Relaxed structures: FeNiB

In FeNiB, a fraction x of the Fe atoms was replaced by Co. Every composition used one cell of 12 atoms with 4 of these sites, and the atoms and the lattice relaxed.

FeNiB (Fmmm), spin-polarized, relaxed in r2SCAN (VASP):
{"group": "Fmmm", "cell": {"a": 4.179, "b": 7.028, "c": 7.246}, "sites": [["B", "8f", 0.25, 0.25, 0.25], ["Fe", "8h", 0, 0.168, 0.5], ["Ni", "8i", 0, 0, 0.1672]]}

Fe3CoNi4B4 (Amm2), spin-polarized, relaxed in PBEsol (VASP):
{"group": "Amm2", "cell": {"a": 4.157, "b": 7.064, "c": 6.972}, "sites": [["B", "8f", 0.2519, 0.2452, 0.2498], ["Co", "2b", 0.5, 0, 0.1643], ["Fe", "2a", 0, 0, 0.3373], ["Fe", "2a", 0, 0, 0.6684], ["Fe", "2b", 0.5, 0, 0.8308], ["Ni", "4d", 0, 0.168, 0.0001], ["Ni", "4e", 0.5, 0.1673, 0.4999]]}

FeCoNi2B2 (Fmm2), spin-polarized, relaxed in r2SCAN (VASP) (doubtful: two programs disagree under PBEsol):
{"group": "Fmm2", "cell": {"a": 4.141, "b": 7.278, "c": 6.976}, "sites": [["B", "8b", 0.25, 0.25, 0.2476], ["Co", "4a", 0, 0, 0.6707], ["Fe", "4a", 0, 0, 0.3353], ["Ni", "8c", 0, 0.167, 0.9994]]}

FeCo3Ni4B4 (Amm2), spin-polarized, relaxed in PBEsol (VASP):
{"group": "Amm2", "cell": {"a": 4.161, "b": 7.006, "c": 6.967}, "sites": [["B", "8f", 0.2462, 0.2452, 0.7508], ["Co", "2a", 0, 0, 0.3316], ["Co", "2a", 0, 0, 0.6658], ["Co", "2b", 0.5, 0, 0.8327], ["Fe", "2b", 0.5, 0, 0.1652], ["Ni", "4d", 0, 0.1672, 0.0024], ["Ni", "4e", 0.5, 0.1677, 0.4984]]}

CoNiB (Fmmm), spin-polarized, relaxed in r2SCAN (VASP):
{"group": "Fmmm", "cell": {"a": 4.189, "b": 6.938, "c": 7.093}, "sites": [["B", "8f", 0.25, 0.25, 0.25], ["Co", "8h", 0, 0.1687, 0.5], ["Ni", "8i", 0, 0, 0.1666]]}
